Crystal record: Li3AsTe4 (I-42m)

Li3AsTe4 was built from Li3PTe4 (I-42m; itself made from Li3PS4 by substitution) by replacing P by As.

The geometry is from PBE (VASP, 520 eV cutoff) under symmetry constraints. Single-point runs followed with the hybrid HSE06@PBE (GPAW). Values from the machine-learned potential PET-OMAD-S follow a separate relaxation.

Computing times, on virtual CPUs of a shared server
Method | k-points | One run
PBE (VASP) | 7×7×7 | not given
HSE06@PBE (GPAW) | 3×3×3 | 61 s on 2 CPUs
PET-OMAD-S | n/a | under 1 s on 1 CPU
One run is the wall time to compute the 8-atom cell from scratch, at fixed geometry with those k-points, plus any analysis of its bands, orbitals and charges, which differs between methods.

A machine-learned potential finds that this structure, once disturbed, distorts and gains at least 26 meV per atom. The HSE06@PBE k-mesh misses a band edge, which was reached by a step of 0.20 eV along the PBE bands. Spin-orbit coupling is left out of the properties listed below, though the crystal holds Te.

The crystal is tetragonal (I-42m). Its primitive cell in POSCAR format:
Li3AsTe4
1.0
-3.2838 3.2838 5.7498
3.2838 -3.2838 5.7498
3.2838 3.2838 -5.7498
Li As Te
3 1 4
Direct
0.5 0.5 0
0.75 0.25 0.5
0.25 0.75 0.5
0 0 0
0.6385 0.0981 0
0.0981 0.6385 0
0.3615 0.3615 0.4596
0.9019 0.9019 0.5404

Li has 4 Te at 2.70 to 2.93 Å.

Property | Method and value
Band gap (eV) | PBE gives 0.48, HSE06@PBE gives 1.10
Formation energy (eV/atom) | PBE gives −0.474, PET-OMAD-S gives −0.419
Volume per atom (Å³) | PBE gives 31.00, PET-OMAD-S gives 29.55
Harmonic-mean electron mass (m_e) | PBE gives 0.591
Harmonic-mean hole mass (m_e) | PBE gives 0.71

In PBE the gap is indirect; the valence edge is mainly Te p; the conduction edge is mainly Te p and As s.

At 0 K, PET-OMAD-S finds a vibration that is very soft or unstable.